Computed properties of Ca2RuCuZn6 (C2/m)

This crystal was modelled from Sr2RuCuZn6 (C2/m) by replacing Sr by Ca.

We optimised the atoms and lattice with plane-wave r2SCAN in our DFT code, keeping the symmetry. We then ran the hybrid HSE06 (our DFT code) on the result. For comparison we relaxed it with PBEsol (our DFT code) and the machine-learned potential PET-OMat-S.

Computing times, on virtual CPUs of a shared Intel Xeon server
Method | k-points | One run
r2SCAN (our DFT code) | 6×6×5 | 5.1 min on 2 CPUs
r2SCAN (VASP) | 6×6×5 | not given
PBEsol (our DFT code) | 6×6×5 | 3.2 min on 1 CPU
MS-B86bl (VASP) | 6×6×5 | not given
r2SCAN+SOC (our DFT code) | 6×6×5 | 5.7 min on 2 CPUs
HSE06 (our DFT code) | 6×6×5 | 2.9 min on 6 CPUs
PET-OMat-S | n/a | under 1 s on 1 CPU
PBEsol+DMFT (w2dynamics) | 6×6×6 | not given
One run is the wall time to compute the 10-atom cell from scratch, at fixed geometry with those k-points, plus any analysis of its bands, orbitals and charges, which differs between methods. DMFT's k-points and times are for primitive cells, which can have fewer atoms, and one run covers its bands and all the iterations of its loop.

A machine-learned potential finds that this structure, once disturbed, distorts and gains at least 18 meV per atom. The relaxed crystal lies within 0.1 Å of the higher symmetry R-3m. In a test of crystals so near a higher symmetry, about one in twenty had stopped over 1 meV per atom short of its minimum. HSE06 tends to make a metal's bands too wide and its moments too large, so a GGA is often nearer to measurement. The density of states is a broadened average over interpolated bands, and can be 20% or more from the value at the Fermi level itself.

The crystal is monoclinic, C2/m (No. 12), with a = 10.787 Å, b = 6.253 Å, c = 6.835 Å, β = 121.6°. Its sites are Cu 2d (0, 1/2, 1/2); Zn 4i (0.2504, 0, 0.321), 8j (0.0353, 0.215, 0.322); Ca 4i (0.7055, 0, 0.117); Ru 2a (0, 0, 0).

Property | Method and value
Formation energy (eV/atom) | r2SCAN gives −0.141, PBEsol gives −0.079, PET-OMat-S gives −0.123
Volume per atom (Å³) | r2SCAN gives 19.63, PBEsol gives 19.31, PET-OMat-S gives 20.53
Bulk modulus (GPa) | PET-OMat-S gives 56
Density of states within 0.4 eV of E_F (states/eV per atom) | r2SCAN gives 0.40, HSE06 gives 0.34, PBEsol gives 0.45

It has no band gap in r2SCAN. It has none in HSE06 either. Dynamical mean-field theory (PBEsol+DMFT in w2dynamics; U = 4.7 eV and J = 0.62 eV on Ru d) describes the paramagnet at 600 K. Such results depend on U and J. The paramagnet is a Fermi liquid. It has a mass enhancement of 1.0 and no large unscreened d moment.

At 0 K, PET-OMat-S finds a vibration that is very soft or unstable.